Mg3CdMn2O6 (Cm)

This crystal was derived from Mg3CdZn2O6 (Cm; itself made from ZnO by substitution) by replacing Zn by Mn.

How was it computed?
PBEsol: plane-wave DFT (VASP), gave the structure
PET-OMat-S: machine-learned potential, relaxed for itself

Computing times, on virtual CPUs of a shared server
Method | k-points | One run
PBEsol (VASP) | 10×6×10 | 7.6 min on 16 CPUs
PET-OMat-S | n/a | under 1 s on 1 CPU
One run is the wall time to compute the 12-atom cell from scratch, at fixed geometry with those k-points, plus any analysis of its bands, orbitals and charges, which differs between methods.

The density of states is a broadened average over interpolated bands, and can be 20% or more from the value at the Fermi level itself. PBEsol often misses the gap of magnetic compounds like this one. The formation energy's elemental references include antiferromagnetic fcc Mn. The spins were started parallel, and another order may lie lower.

Where are the atoms?
The crystal is monoclinic (Cm). Its primitive cell in extended XYZ format, in Å:
12
Lattice="3.3324 0 0 0 -0.0273 -5.2378 -1.6662 8.8568 -0.0045" pbc="T T T"
O 1.666 0.956 -0.405
O 0 7.654 -3.25
O 0 4.021 -0.633
O 0 2.174 -3.289
O 1.666 6.798 -0.647
O 1.666 4.913 -3.241
Mg 0 4.013 -2.634
Mg 1.666 6.792 -2.643
Mg 1.666 4.888 -5.232
Mn 0 7.806 -0.048
Mn 0 2.086 -0.053
Cd 1.666 0.911 -2.665

What is known of its stability?
At 0 K, PET-OMat-S finds no imaginary vibration in a supercell of 48 atoms.

What does the calculation predict?
Property | PBEsol | PET-OMat-S
Formation energy (eV/atom) | −1.928 | n/a
Spin moment per atom (μB) | 0.83 | n/a
Volume per atom (Å³) | 12.88 | 13.56
Bulk modulus (GPa) | n/a | 103
Density of states within 0.4 eV of E_F (states/eV per atom) | 0.08 | n/a

It has no band gap in PBEsol, and the states at the Fermi level are mainly Mn d and O p.